Computed properties of AlGaNAs (Pc)

AlGaNAs was derived from Ga2NP (P3m1; itself made from GaP by substitution) by making a 2 + 2 superlattice of Ga and Al (11-20) planes, then replacing P by As.

Method
The geometry is from PBE (Quantum ESPRESSO, 50 Ry cutoff) under symmetry constraints. Values from the machine-learned potential PET-MAD-S 1.6 follow a separate relaxation.

Computing times, on virtual CPUs of a shared server
Method | k-points | One run
PBE (Quantum ESPRESSO) | 6×5×5 | 3.3 min on 16 CPUs
PET-MAD-S 1.6 | n/a | under 1 s on 1 CPU
One run is the wall time to compute the 16-atom cell from scratch, at fixed geometry with those k-points, plus any analysis of its bands, orbitals and charges, which differs between methods.

An atom moved by 0.9 Å as the cell relaxed, so its bonds may not be those that it was built with. The density of states is a broadened average over interpolated bands, and can be 20% or more from the value at the Fermi level itself. A review of the runs doubts the density of states, as the average over energy may be far from the value at the Fermi level itself, and can even change the other way.

Structure
The crystal is monoclinic (Pc). Its primitive cell in extended XYZ format, in Å:
16
Lattice="5.9567 0.1336 0 0.1364 6.3462 0 0 0 7.5953" pbc="T T T"
N 0.964 0.613 0.653
N 0.827 6.065 3.836
N 1.032 3.786 1.246
N 0.759 2.892 5.659
As 3.974 2.198 7.455
As 3.62 2.189 3.585
As 4.043 5.371 2.039
As 3.688 5.363 5.91
Al 2.729 0.232 0.337
Al 2.798 3.405 1.562
Al 0.456 2.367 0.148
Al 0.524 5.54 1.751
Ga 2.828 6.299 3.889
Ga 2.759 3.126 5.605
Ga 5.928 1.658 4.383
Ga 5.996 4.831 5.112

Properties
Method | Formation energy (eV/atom) | Volume per atom (Å³) | Bulk modulus (GPa) | Density of states within 0.4 eV of E_F (states/eV per atom)
PBE | −0.311 | 17.94 | n/a | 0.10
PET-MAD-S 1.6 | −0.435 | 17.41 | 87 | n/a

It has no band gap in PBE.

Stability
At 0 K, PET-MAD-S 1.6 finds no imaginary vibration in a supercell of 64 atoms.